Crystal record: HfNb2TaC4 (P2/m)

This crystal was built from TiNb2TaC4 (P2/m; itself made from TaC by substitution) by replacing Ti by Hf.

Structure relaxed by PBE in the program VASP. Relaxed separately: the machine-learned potential PET-MAD-S 1.6.

Computing times, on virtual CPUs of a shared server
Method | k-points | One run
PBE (VASP) | 7×12×7 | 3.4 min on 2 CPUs
r2SCAN (VASP) | 7×12×7 | 3.3 min on 4 CPUs
PET-MAD-S 1.6 | n/a | under 1 s on 1 CPU
One run is the wall time to compute the 8-atom cell from scratch, at fixed geometry with those k-points, plus any analysis of its bands, orbitals and charges, which differs between methods.

The density of states is a broadened average over interpolated bands, and can be 20% or more from the value at the Fermi level itself. The formation energy's elemental references include diamond-cubic C.

The crystal is monoclinic (P2/m). Its primitive cell in POSCAR format:
HfNb2TaC4
1.0
0 -1.8396 5.2174
3.1917 0 0
0 5.5383 0.0023
C Hf Nb Ta
4 1 2 1
Direct
0.7459 0 0.2498
0.2541 0 0.7502
0.2554 0.5 0.253
0.7446 0.5 0.747
0 0 0
0.5 0 0.5
0 0.5 0.5
0.5 0.5 0

Formation energy (eV/atom): PBE gives −0.740, PET-MAD-S 1.6 gives −0.826
Volume per atom (Å³): PBE gives 11.53, PET-MAD-S 1.6 gives 11.45
Bulk modulus (GPa): PET-MAD-S 1.6 gives 255
Density of states at E_F (states/eV per atom): PBE gives 0.34

It has no band gap in PBE.

At 0 K, PET-MAD-S 1.6 finds no imaginary vibration in a supercell of 16 atoms.